Relaxed structures: Sb2GeO5

Shear strain was applied to Sb2GeO5 between [100] and [001]. The strain is the decrease of the right angle between them, in hundredths of a radian. Indices refer to the conventional cell of the ordered crystal (Cmc21). Only the atoms relaxed in the strained cells.

Sb2GeO5 (Cmc21), +0.75% shear strain between [100] and [001], relaxed in PBEsol (GPAW):
{"group": "Cc", "cell": {"a": 16.065, "b": 5.225, "c": 5.365, "beta": 90.43}, "sites": [["Ge", "4a", 0.4999, 0.1955, 0.6949], ["O", "4a", 0.0927, 0.1352, 0.1356], ["O", "4a", 0.231, 0.0597, 0.4588], ["O", "4a", 0.2697, 0.4376, 0.9495], ["O", "4a", 0.4082, 0.3711, 0.6296], ["O", "4a", 0.4983, 0.0935, 0.0132], ["Sb", "4a", 0.1659, 0.2042, 0.7658], ["Sb", "4a", 0.3344, 0.295, 0.264]]}

Sb2GeO5 (Cmc21), +1.5% shear strain between [100] and [001], relaxed in PBEsol (GPAW):
{"group": "Cc", "cell": {"a": 16.065, "b": 5.225, "c": 5.365, "beta": 90.86}, "sites": [["Ge", "4a", 0.4997, 0.1955, 0.6953], ["O", "4a", 0.0932, 0.1387, 0.1394], ["O", "4a", 0.2313, 0.0578, 0.4639], ["O", "4a", 0.27, 0.4364, 0.9443], ["O", "4a", 0.4087, 0.3744, 0.6266], ["O", "4a", 0.4964, 0.0934, 0.0133], ["Sb", "4a", 0.166, 0.2034, 0.7665], ["Sb", "4a", 0.3346, 0.2948, 0.2622]]}

Sb2GeO5 (Cmc21), +2.25% shear strain between [100] and [001], relaxed in PBEsol (GPAW):
{"group": "Cc", "cell": {"a": 16.066, "b": 5.225, "c": 5.365, "beta": 91.29}, "sites": [["Ge", "4a", 0.4996, 0.1955, 0.6959], ["O", "4a", 0.0936, 0.142, 0.1429], ["O", "4a", 0.2315, 0.0559, 0.4686], ["O", "4a", 0.2704, 0.4355, 0.9396], ["O", "4a", 0.4092, 0.3774, 0.6241], ["O", "4a", 0.4948, 0.093, 0.0134], ["Sb", "4a", 0.1661, 0.2025, 0.7667], ["Sb", "4a", 0.3348, 0.2949, 0.2602]]}
